Relaxed structures: SnHg3Se4

Films of SnHg3Se4 with (100) faces were cut to different thicknesses. Each has the bulk's composition, and bare surfaces. The in-plane lattice was held at the bulk's, and all atoms relaxed.

SnHg3Se4 (I-42m), relaxed in WC (SIESTA):
{"group": "I-42m", "cell": {"a": 6.313, "c": 12.586}, "sites": [["Hg", "2a", 0, 0, 0], ["Hg", "4d", 0, 0.5, 0.25], ["Se", "8i", 0.2358, 0.2358, 0.8684], ["Sn", "2b", 0, 0, 0.5]]}

The (100) surface of SnHg3Se4 (I-42m), 6.3 Å film, relaxed in r2SCAN (our DFT code):
16
Lattice="6.3289 0 0 0 12.6011 0 0 0 19.1191" pbc="T T F"
Se 2.181 4.052 6.331
Se 4.148 8.549 6.331
Hg 3.164 6.301 6.478
Sn 3.164 0 7.904
Hg 0.435 4.523 7.987
Hg 5.894 8.078 7.987
Se 4.86 4.97 9.514
Se 1.469 7.631 9.514
Se 1.696 1.33 9.606
Se 4.633 11.271 9.606
Hg 3.599 1.778 11.132
Hg 2.73 10.823 11.132
Sn 0 6.301 11.215
Hg 0 0 12.641
Se 5.345 2.249 12.788
Se 0.984 10.353 12.788

The (100) surface of SnHg3Se4 (I-42m), 6.3 Å film, relaxed in PBEsol (our DFT code):
16
Lattice="6.2718 0 0 0 12.5061 0 0 0 19.1191" pbc="T T F"
Se 2.235 3.973 6.532
Se 4.036 8.533 6.532
Hg 3.136 6.253 6.668
Sn 3.136 0 7.86
Hg 0.449 4.488 8.119
Hg 5.823 8.018 8.119
Se 4.754 5.002 9.531
Se 1.518 7.504 9.531
Se 1.618 1.251 9.588
Se 4.654 11.255 9.588
Hg 3.585 1.765 11
Hg 2.687 10.741 11
Sn 0 6.253 11.259
Hg 0 0 12.452
Se 5.371 2.28 12.587
Se 0.9 10.226 12.587

The (100) surface of SnHg3Se4 (I-42m), 6.3 Å film, relaxed in WC (SIESTA):
16
Lattice="6.3128 0 0 0 12.5865 0 0 0 19.1191" pbc="T T F"
Se 2.303 3.943 6.712
Se 4.01 8.643 6.712
Hg 3.156 6.293 7.022
Sn 3.156 0 7.771
Hg 0.443 4.459 8.28
Hg 5.87 8.127 8.28
Se 1.534 1.193 9.537
Se 4.779 11.393 9.537
Se 4.691 5.1 9.582
Se 1.622 7.487 9.582
Hg 3.6 1.834 10.839
Hg 2.713 10.752 10.839
Sn 0 6.293 11.348
Hg 0 0 12.097
Se 5.459 2.35 12.407
Se 0.854 10.236 12.407

The (100) surface of SnHg3Se4 (I-42m), 9.4 Å film, relaxed in r2SCAN (our DFT code):
24
Lattice="6.3289 0 0 0 12.6011 0 0 0 22.255" pbc="T T F"
Se 2.405 3.963 6.537
Se 3.923 8.638 6.537
Hg 3.164 6.301 6.617
Sn 3.164 0 7.896
Hg 0.571 4.28 8.163
Hg 5.758 8.321 8.163
Se 1.573 1.424 9.438
Se 4.756 11.177 9.438
Se 4.881 4.867 9.567
Se 1.448 7.734 9.567
Hg 0 0 11.128
Hg 3.164 2.817 11.128
Sn 0 6.301 11.128
Hg 3.164 9.785 11.128
Se 1.448 4.867 12.688
Se 4.881 7.734 12.688
Se 4.756 1.424 12.817
Se 1.573 11.177 12.817
Hg 5.758 4.28 14.092
Hg 0.571 8.321 14.092
Sn 3.164 0 14.359
Hg 3.164 6.301 15.638
Se 3.923 3.963 15.718
Se 2.405 8.638 15.718

The (100) surface of SnHg3Se4 (I-42m), 9.4 Å film, relaxed in PBEsol (our DFT code):
24
Lattice="6.2718 0 0 0 12.5061 0 0 0 22.255" pbc="T T F"
Se 2.511 3.88 6.722
Se 3.761 8.626 6.722
Hg 3.136 6.253 6.785
Sn 3.136 0 7.958
Hg 0.608 4.145 8.28
Hg 5.664 8.361 8.28
Se 1.566 1.454 9.504
Se 4.706 11.052 9.504
Se 4.809 4.824 9.559
Se 1.463 7.683 9.559
Hg 0 0 11.128
Hg 3.136 2.922 11.128
Sn 0 6.253 11.128
Hg 3.136 9.584 11.128
Se 1.463 4.824 12.696
Se 4.809 7.683 12.696
Se 4.706 1.454 12.751
Se 1.566 11.052 12.751
Hg 5.664 4.145 13.975
Hg 0.608 8.361 13.975
Sn 3.136 0 14.297
Se 3.761 3.88 15.533
Hg 3.136 6.253 15.47
Se 2.511 8.626 15.533

The (100) surface of SnHg3Se4 (I-42m), 9.4 Å film, relaxed in WC (SIESTA):
24
Lattice="6.3128 0 0 0 12.5865 0 0 0 22.255" pbc="T T F"
Se 2.603 3.862 6.819
Se 3.71 8.724 6.819
Hg 3.156 6.293 7.039
Sn 3.156 0 7.91
Hg 0.666 3.943 8.447
Hg 5.647 8.643 8.447
Se 4.799 4.843 9.53
Se 1.514 7.744 9.53
Se 1.613 1.47 9.575
Se 4.7 11.116 9.575
Hg 0 0 11.128
Hg 3.156 3.095 11.128
Sn 0 6.293 11.128
Hg 3.156 9.491 11.128
Se 4.7 1.47 12.68
Se 1.514 4.843 12.725
Se 4.799 7.744 12.725
Se 1.613 11.116 12.68
Hg 5.647 3.943 13.808
Hg 0.666 8.643 13.808
Sn 3.156 0 14.345
Hg 3.156 6.293 15.216
Se 3.71 3.862 15.436
Se 2.603 8.724 15.436

The (100) surface of SnHg3Se4 (I-42m), 12.5 Å film, relaxed in r2SCAN (our DFT code):
32
Lattice="6.3289 0 0 0 12.6011 0 0 0 25.391" pbc="T T F"
Se 2.435 3.951 6.77
Se 3.894 8.65 6.77
Hg 3.164 6.301 6.894
Sn 3.164 0 8.194
Hg 0.647 4.25 8.44
Hg 5.682 8.351 8.44
Se 1.771 1.477 9.841
Se 4.978 4.896 9.775
Se 1.35 7.705 9.775
Se 4.558 11.124 9.841
Hg 3.804 2.809 11.133
Hg 2.525 9.792 11.133
Hg 0 0 11.334
Sn 0 6.301 11.748
Se 2.135 4.515 12.381
Se 4.194 8.086 12.381
Se 5.299 1.785 13.01
Se 1.03 10.816 13.01
Sn 3.164 0 13.643
Hg 3.164 6.301 14.057
Hg 0.639 3.492 14.258
Hg 5.69 9.109 14.258
Se 1.814 1.405 15.616
Se 4.935 4.823 15.55
Se 1.394 7.778 15.55
Se 4.515 11.197 15.616
Hg 3.812 2.051 16.951
Hg 2.517 10.55 16.951
Sn 0 6.301 17.197
Hg 0 0 18.497
Se 5.599 2.349 18.621
Se 0.73 10.252 18.621

The (100) surface of SnHg3Se4 (I-42m), 12.5 Å film, relaxed in PBEsol (our DFT code):
32
Lattice="6.2718 0 0 0 12.5061 0 0 0 25.391" pbc="T T F"
Se 2.554 3.869 6.96
Se 3.718 8.637 6.96
Hg 3.136 6.253 7.079
Sn 3.136 0 8.268
Hg 0.739 4.122 8.606
Hg 5.533 8.385 8.606
Se 4.969 4.851 9.814
Se 1.303 7.655 9.814
Se 1.773 1.489 9.937
Se 4.498 11.017 9.937
Hg 3.849 2.816 11.173
Hg 2.422 9.69 11.173
Hg 0 0 11.344
Sn 0 6.253 11.819
Se 2.134 4.499 12.335
Se 4.138 8.007 12.335
Se 5.27 1.754 13.056
Se 1.002 10.752 13.056
Sn 3.136 0 13.572
Hg 3.136 6.253 14.047
Hg 0.714 3.437 14.218
Hg 5.558 9.07 14.218
Se 4.909 4.764 15.454
Se 1.363 7.742 15.454
Se 1.833 1.402 15.577
Se 4.439 11.104 15.577
Hg 3.875 2.131 16.785
Hg 2.397 10.375 16.785
Sn 0 6.253 17.123
Hg 0 0 18.312
Se 5.69 2.384 18.431
Se 0.582 10.122 18.431

The (100) surface of SnHg3Se4 (I-42m), 12.5 Å film, relaxed in WC (SIESTA):
32
Lattice="6.3128 0 0 0 12.5865 0 0 0 25.391" pbc="T T F"
Se 2.675 3.839 7.148
Se 3.638 8.748 7.148
Hg 3.156 6.293 7.426
Sn 3.156 0 8.231
Hg 0.861 4.028 8.879
Hg 5.452 8.559 8.879
Se 5.009 4.942 9.84
Se 1.304 7.644 9.84
Se 1.74 1.416 10
Se 4.573 11.17 10
Hg 3.885 2.818 11.017
Hg 2.428 9.769 11.017
Hg 0 0 11.597
Sn 0 6.293 11.943
Se 2.087 4.396 12.315
Se 4.226 8.19 12.315
Se 5.243 1.897 13.076
Se 1.07 10.69 13.076
Sn 3.156 0 13.448
Hg 3.156 6.293 13.794
Hg 0.729 3.475 14.374
Hg 5.584 9.111 14.374
Se 4.897 4.877 15.39
Se 1.416 7.71 15.39
Se 1.852 1.351 15.551
Se 4.46 11.235 15.551
Hg 4.018 2.266 16.512
Hg 2.295 10.321 16.512
Sn 0 6.293 17.16
Hg 0 0 17.965
Se 5.832 2.455 18.243
Se 0.481 10.132 18.243

The (100) surface of SnHg3Se4 (I-42m), 15.7 Å film, relaxed in r2SCAN (our DFT code):
40
Lattice="6.3289 0 0 0 12.6011 0 0 0 28.5269" pbc="T T F"
Se 2.194 4.045 6.742
Se 4.135 8.556 6.742
Hg 3.164 6.301 6.91
Sn 3.164 0 8.026
Hg 0.432 4.377 8.432
Hg 5.897 8.225 8.432
Se 1.685 1.496 9.594
Se 4.644 11.105 9.594
Se 4.817 4.983 9.868
Se 1.512 7.618 9.868
Hg 0 0 11.089
Hg 3.451 2.849 11.111
Hg 2.878 9.752 11.111
Sn 0 6.301 11.789
Se 1.928 4.439 12.704
Se 4.401 8.162 12.704
Se 5.009 1.571 12.766
Se 1.32 11.03 12.766
Sn 3.164 0 14.263
Hg 0 3.478 14.263
Hg 3.164 6.301 14.263
Hg 0 9.123 14.263
Se 1.32 1.571 15.761
Se 4.401 4.439 15.823
Se 1.928 8.162 15.823
Se 5.009 11.03 15.761
Sn 0 6.301 16.738
Hg 0 0 17.438
Hg 2.878 2.849 17.416
Hg 3.451 9.752 17.416
Se 1.512 4.983 18.659
Se 4.817 7.618 18.659
Se 4.644 1.496 18.933
Se 1.685 11.105 18.933
Hg 5.897 4.377 20.095
Hg 0.432 8.225 20.095
Sn 3.164 0 20.501
Hg 3.164 6.301 21.616
Se 4.135 4.045 21.785
Se 2.194 8.556 21.785

The (100) surface of SnHg3Se4 (I-42m), 15.7 Å film, relaxed in PBEsol (our DFT code):
40
Lattice="6.2718 0 0 0 12.5061 0 0 0 28.5269" pbc="T T F"
Se 2.256 3.968 6.919
Se 4.016 8.539 6.919
Hg 3.136 6.253 7.083
Sn 3.136 0 8.088
Hg 0.456 4.301 8.559
Hg 5.816 8.205 8.559
Se 1.66 1.514 9.65
Se 4.612 10.992 9.65
Se 4.752 4.967 9.908
Se 1.52 7.539 9.908
Hg 0 0 11.098
Hg 3.441 2.861 11.132
Hg 2.831 9.645 11.132
Sn 0 6.253 11.847
Se 1.912 4.409 12.726
Se 4.36 8.097 12.726
Se 4.961 1.554 12.779
Se 1.311 10.952 12.779
Sn 3.136 0 14.263
Hg 0 3.424 14.263
Hg 3.136 6.253 14.263
Hg 0 9.082 14.263
Se 1.311 1.554 15.747
Se 4.961 10.952 15.747
Se 4.36 4.409 15.801
Se 1.912 8.097 15.801
Sn 0 6.253 16.68
Hg 0 0 17.429
Hg 2.831 2.861 17.395
Hg 3.441 9.645 17.395
Se 1.52 4.967 18.619
Se 4.752 7.539 18.619
Se 4.612 1.514 18.877
Se 1.66 10.992 18.877
Hg 5.816 4.301 19.968
Hg 0.456 8.205 19.968
Sn 3.136 0 20.439
Hg 3.136 6.253 21.444
Se 4.016 3.968 21.608
Se 2.256 8.539 21.608

The (100) surface of SnHg3Se4 (I-42m), 15.7 Å film, relaxed in WC (SIESTA):
40
Lattice="6.3128 0 0 0 12.5865 0 0 0 28.5269" pbc="T T F"
Se 2.546 3.87 7.25
Se 3.767 8.717 7.25
Hg 3.156 6.293 7.52
Sn 3.156 0 8.214
Hg 0.656 4.13 8.888
Hg 5.657 8.456 8.888
Se 1.537 1.375 9.85
Se 4.776 11.212 9.85
Se 4.883 5.073 9.985
Se 1.43 7.514 9.985
Hg 3.441 2.966 10.843
Hg 2.871 9.62 10.843
Hg 0 0 11.687
Sn 0 6.293 12.103
Se 2 4.402 12.698
Se 4.313 8.184 12.698
Se 4.834 1.794 12.798
Se 1.479 10.792 12.798
Sn 3.156 0 14.263
Hg 0 3.558 14.263
Hg 3.156 6.293 14.263
Hg 0 9.029 14.263
Se 1.479 1.794 15.729
Se 4.834 10.792 15.729
Se 4.313 4.402 15.829
Se 2 8.184 15.829
Sn 0 6.293 16.424
Hg 0 0 16.84
Hg 2.871 2.966 17.684
Hg 3.441 9.62 17.684
Se 1.43 5.073 18.542
Se 4.883 7.514 18.542
Se 4.776 1.375 18.677
Se 1.537 11.212 18.677
Hg 5.657 4.13 19.639
Hg 0.656 8.456 19.639
Sn 3.156 0 20.313
Hg 3.156 6.293 21.006
Se 3.767 3.87 21.277
Se 2.546 8.717 21.277
